Trigonal GaAlInH9 from first principles

This crystal was built from GaAl2F9 (P3; itself made from AlF3 by substitution) by replacing F by H, then replacing 50% of the Al by In in an ordered pattern.

Method
PBE: plane-wave DFT (GPAW), gave the structure
PET-MAD-S 1.6: machine-learned potential, relaxed for itself

Computing times, on virtual CPUs of a shared server
Method | k-points | One run
PBE (GPAW) | 7×7×5 | 72 s on 2 CPUs
r2SCAN (VASP) | 7×7×5 | not given
PET-MAD-S 1.6 | n/a | under 1 s on 1 CPU
One run is the wall time to compute the 12-atom cell from scratch, at fixed geometry with those k-points, plus any analysis of its bands, orbitals and charges, which differs between methods.

The density of states is a broadened average over interpolated bands, and can be 20% or more from the value at the Fermi level itself.

Structure
The crystal is trigonal (P3m1). Its primitive cell in extended XYZ format, in Å:
12
Lattice="5.098 0 0 -2.549 4.415 0 0 0 6.2689" pbc="T T T"
H 3.816 2.203 3.118
H 2.549 0.008 3.118
H 1.282 2.203 3.118
H 0 1.526 5.15
H -1.228 3.652 5.15
H 1.228 3.652 5.15
H 3.765 0.77 1.133
H 1.333 0.77 1.133
H 2.549 2.876 1.133
In 0 0 0.019
Al 2.549 1.472 2.148
Ga 0 2.943 4.111

Stability
At 0 K, PET-MAD-S 1.6 finds it unstable, with imaginary vibration in a supercell of 48 atoms (down to 88i cm⁻¹). In PBE it is unstable against its elements.

Properties
Property | Method and value
Formation energy (eV/atom) | PBE gives 0.229, PET-MAD-S 1.6 gives 0.202
Volume per atom (Å³) | PBE gives 11.76, PET-MAD-S 1.6 gives 11.35
Bulk modulus (GPa) | PET-MAD-S 1.6 gives 56
Density of states within 0.4 eV of E_F (states/eV per atom) | PBE gives 0.09

It has no band gap in PBE.